Computed properties of ZrNbAl2Ga2 (Imm2)

ZrNbAl2Ga2 was derived from ZrNbAl4 (F-43m) by replacing 50% of the Al by Ga in an ordered pattern.

The geometry is from r2SCAN (our DFT code, 500 eV cutoff) under symmetry constraints. Values from the hybrid HSE06 (our DFT code) and PBEsol (our DFT code) follow a separate relaxation.

Computing times, on virtual CPUs of a shared AMD EPYC server
Method | k-points | One run
r2SCAN (our DFT code) | 8×8×8 | 55 s on 1 CPU
r2SCAN (VASP) | 8×8×8 | not given
PBEsol (our DFT code) | 8×8×8 | 38 s on 1 CPU
r2SCAN (our DFT code, second run) | 8×8×8 | 42 s on 1 CPU
SCAN+rVV10 (VASP) | 8×8×8 | not given
HSE06 (our DFT code) | 7×7×7 | 48 s on 4 CPUs
PBEsol+DMFT (w2dynamics) | 8×8×8 | not given
One run is the wall time to compute the 6-atom cell from scratch, at fixed geometry with those k-points, plus any analysis of its bands, orbitals and charges, which differs between methods. DMFT's k-points and times are for primitive cells, which can have fewer atoms, and one run covers its bands and all the iterations of its loop.

HSE06 tends to make a metal's bands too wide and its moments too large, so a GGA is often nearer to measurement. The density of states is a broadened average over interpolated bands, and can be 20% or more from the value at the Fermi level itself.

data_ZrNbAl2Ga2
_symmetry_space_group_name_H-M 'Imm2'
_symmetry_Int_Tables_number 44
_cell_length_a 5.162
_cell_length_b 5.191
_cell_length_c 7.291
_cell_angle_alpha 90
_cell_angle_beta 90
_cell_angle_gamma 90
loop_
_atom_site_label
_atom_site_fract_x
_atom_site_fract_y
_atom_site_fract_z
Ga1 0.2505 0 0.626
Al1 0 0.2499 0.3758
Zr1 0 0 0.0004
Nb1 0.5 0 0.246

Formation energy (eV/atom): r2SCAN gives −0.463, HSE06 gives −0.463, PBEsol gives −0.425
Volume per atom (Å³): r2SCAN gives 16.28, HSE06 gives 16.27, PBEsol gives 16.04
Bulk modulus (GPa): HSE06 gives 137, PBEsol gives 136
Density of states within 0.4 eV of E_F (states/eV per atom): r2SCAN gives 0.36, HSE06 gives 0.33, PBEsol gives 0.38
Shear modulus (GPa): HSE06 gives 92, PBEsol gives 89
Debye temperature from elasticity (K): HSE06 gives 494, PBEsol gives 484

It has no band gap in r2SCAN, and the states at the Fermi level are mainly Zr d and Nb d. It has none in HSE06 either. Dynamical mean-field theory (PBEsol+DMFT in w2dynamics; U = 3 eV and J = 0.48 eV on Nb d) describes the paramagnet at 600 K. Such results depend on U and J. The paramagnet is a Fermi liquid. It has a mass enhancement of 1.0 and no large unscreened d moment.

At 0 K, r2SCAN finds no imaginary vibration at the zone centre. Its r2SCAN energy of mixing from ZrNbAl4 and ZrNbGa4 in the F-43m structure is −35 meV/atom.